Crystal record: CrSeI (P21/m)

The starting structure is a calculated one from the Alexandria database (agm003599647).

Method
The geometry is from r2SCAN+rVV10 (our DFT code, 500 eV cutoff) under symmetry constraints. Single-point runs followed with the hybrid HSE06 (our DFT code). Values from rVV10 (our DFT code) follow a separate relaxation.

Computing times, on virtual CPUs of a shared AMD EPYC server
Method | k-points | One run
r2SCAN+rVV10 (our DFT code) | 4×7×4 | 42 s on 2 CPUs
r2SCAN+rVV10 (VASP) | 4×7×4 | not given
rVV10 (our DFT code) | 4×7×4 | 59 s on 1 CPU
TM (VASP) | 4×7×4 | not given
r2SCAN+SOC (VASP) | 4×7×4 | not given
r2SCAN (VASP) | 4×7×4 | not given
HSE06 (our DFT code) | 3×4×3 | 51 s on 2 CPUs
HSE12s (our DFT code) | 3×4×3 | 64 s on 2 CPUs
PBEsol+DMFT (w2dynamics) | 10×6×6 | not given
One run is the wall time to compute the 6-atom cell from scratch, at fixed geometry with those k-points, plus any analysis of its bands, orbitals and charges, which differs between methods. Semilocal runs correct the energies, forces and stresses of HSE06 (our DFT code) and HSE12s (our DFT code) for a coarse k-mesh, and a single run's time leaves them out. DMFT's k-points and times are for primitive cells, which can have fewer atoms, and one run covers its bands and all the iterations of its loop.

Spin-orbit coupling is left out of the properties listed below, though the crystal holds I. The formation energy's elemental references include the I2 molecule. The HSE06 k-mesh is coarse, which can put its gap about 0.05 eV off. Bulk CrSeI was computed with parallel spins. At its relaxed geometry under rVV10, the lower of two antiparallel starts ends within 15 meV per magnetic atom, so the true order is left open.

Structure
The crystal is monoclinic (P21/m). Its primitive cell in fractional coordinates:
a, b, c = 6.5, 3.761, 6.609 Å; α, β, γ = 90°, 93.25°, 90°
Cr 0.0074 0.25 0.2275
Cr 0.9926 0.75 0.7725
Se 0.7893 0.25 0.9091
Se 0.2107 0.75 0.0909
I 0.2485 0.25 0.5971
I 0.7515 0.75 0.4029

Cr has 3 I at 2.80 to 2.83 and 3 Se at 2.47 to 2.50 Å.

Properties
Band gap (eV): r2SCAN+rVV10 gives 0.95, HSE06 gives 1.40, rVV10 gives 0.63
Formation energy (eV/atom): r2SCAN+rVV10 gives −0.864, rVV10 gives −0.591
Spin moment per atom (μB): r2SCAN+rVV10 gives 1.00, HSE06 gives 1.00, rVV10 gives 1.00
Volume per atom (Å³): r2SCAN+rVV10 gives 26.88, rVV10 gives 27.15
Bulk modulus (GPa): rVV10 gives 27
Harmonic-mean hole mass (m_e): r2SCAN+rVV10 gives 1.05, HSE06 gives 0.67

In r2SCAN+rVV10 the valence edge is mainly Se p and I p. Dynamical mean-field theory (PBEsol+DMFT in w2dynamics; U = 5.7 eV and J = 0.7 eV on Cr d; a static U of 3 eV on I p and 3 eV on Se p) describes the paramagnet at 600 K. Such results depend on U and J, and a gap is typically 0.6 eV off. The paramagnet is an insulator, whose states are 48% Cr d just below the gap and 54% just above. It has a gap of about 1.0 eV and unscreened d moments of up to 3.3 μB.

Stability
At 0 K, rVV10 finds no imaginary vibration at the zone centre.